GeScInTe4 (Cccm)

This crystal was derived from GeBiSbTe4 (I-4m2; itself made from GeSb2Te4 by substitution) by replacing Bi by Sc, then replacing Sb by In, then rearranging the Ge and In atoms into a pattern of space group Cccm.

The geometry is from PBE (GPAW, 550 eV cutoff) under symmetry constraints. Values from the machine-learned potential PET-MAD-S 1.6 follow a separate relaxation.

Computing times, on virtual CPUs of a shared server
Method | k-points | One run
PBE (GPAW) | 4×4×4 | 5.2 min on 6 CPUs
PET-MAD-S 1.6 | n/a | under 1 s on 1 CPU
One run is the wall time to compute the 14-atom cell from scratch, at fixed geometry with those k-points, plus any analysis of its bands, orbitals and charges, which differs between methods.

A machine-learned potential finds that this structure, once disturbed, distorts and gains at least 26 meV per atom. The density of states is a broadened average over interpolated bands, and can be 20% or more from the value at the Fermi level itself. A review of the runs doubts the density of states, as the average over energy may be far from the value at the Fermi level itself, and can even change the other way.

The crystal is orthorhombic (Cccm). Its primitive cell in POSCAR format:
GeScInTe4
1.0
-6.0421 4.1657 0
6.0421 4.1657 0
0 0 -8.4656
Ge In Te Sc
2 2 8 2
Direct
0 0 0
0 0 0.5
0.5 0.5 0.5
0.5 0.5 0
0.2502 0.2366 0.75
0.7634 0.7498 0.25
0.7553 0.2447 0
0.2447 0.7553 0.5
0.7498 0.7634 0.75
0.2366 0.2502 0.25
0.2447 0.7553 0
0.7553 0.2447 0.5
0 0.5 0.25
0.5 0 0.75

At 0 K, PET-MAD-S 1.6 finds it unstable, with imaginary vibration at the zone centre (down to 59i cm⁻¹). In PBE another ordering, of space group Cmme, lies 6 meV/atom lower.

Method | Formation energy (eV/atom) | Volume per atom (Å³) | Density of states within 0.4 eV of E_F (states/eV per atom)
PBE | −0.451 | 30.44 | 0.47
PET-MAD-S 1.6 | −0.569 | 30.24 | n/a

It has no band gap in PBE, and the states at the Fermi level are mainly Te p.